Crystal record: Cs2SrZn2Se4 (C2/m)

The starting structure is a calculated one from the Alexandria database (agm004563463).

r2SCAN: meta-GGA DFT (our DFT code), gave the structure
G0W0@r2SCAN: many-body GW (VASP), at the r2SCAN geometry
PBEsol: plane-wave DFT (our DFT code), relaxed for itself
PET-OMAD-S+D3(BJ): machine-learned potential, relaxed for itself

Computing times, on virtual CPUs of a shared AMD EPYC server
Method | k-points | One run
r2SCAN (our DFT code) | 6×3×6 | 86 s on 1 CPU
PBEsol (our DFT code) | 6×3×6 | 60 s on 1 CPU
mBJ (VASP) | 6×3×6 | not given
TASK (VASP) | 6×3×6 | not given
HSE12 (our DFT code) | 3×2×3 | 75 s on 1 CPU
HSE06 (our DFT code) | 3×2×3 | 59 s on 1 CPU
G0W0@r2SCAN (VASP) | 3×2×3 | not given
evGW0@PBEsol (VASP) | 2×1×2 | not given
PET-OMAD-S+D3(BJ) | n/a | under 1 s on 1 CPU
One run is the wall time to compute the 9-atom cell from scratch, at fixed geometry with those k-points, plus any analysis of its bands, orbitals and charges, which differs between methods.

The G0W0@r2SCAN gap is rough, as its basis and k-mesh aren't fully converged.

data_Cs2SrZn2Se4
_symmetry_space_group_name_H-M 'C2/m'
_symmetry_Int_Tables_number 12
_cell_length_a 16.495
_cell_length_b 4.278
_cell_length_c 8.524
_cell_angle_alpha 90
_cell_angle_beta 109.77
_cell_angle_gamma 90
loop_
_atom_site_label
_atom_site_fract_x
_atom_site_fract_y
_atom_site_fract_z
Zn1 0.3282 0 0.0315
Se1 0.2058 0 0.1489
Se2 0.4709 0 0.2329
Sr1 0 0 0
Cs1 0.1298 0 0.5446

At 0 K, r2SCAN finds no imaginary vibration at the zone centre.

Property | r2SCAN | G0W0@r2SCAN | PBEsol | PET-OMAD-S+D3(BJ)
Band gap (eV) | 2.34 | 3.35 | 1.81 | n/a
Formation energy (eV/atom) | −1.415 | n/a | −1.203 | −1.216
Volume per atom (Å³) | 31.45 | n/a | 30.12 | 28.21
Mean static permittivity | 9.6 | n/a | 10.3 | n/a
Bulk modulus (GPa) | n/a | n/a | 25 | 30
Harmonic-mean electron mass (m_e) | 0.256 | n/a | 0.219 | n/a
Long-wavelength refractive index | 2.13 | n/a | 2.28 | n/a

In r2SCAN the gap is direct; the valence edge is mainly Se p. The self-consistent evGW0@PBEsol in the program VASP gives a band gap of 3.13 eV.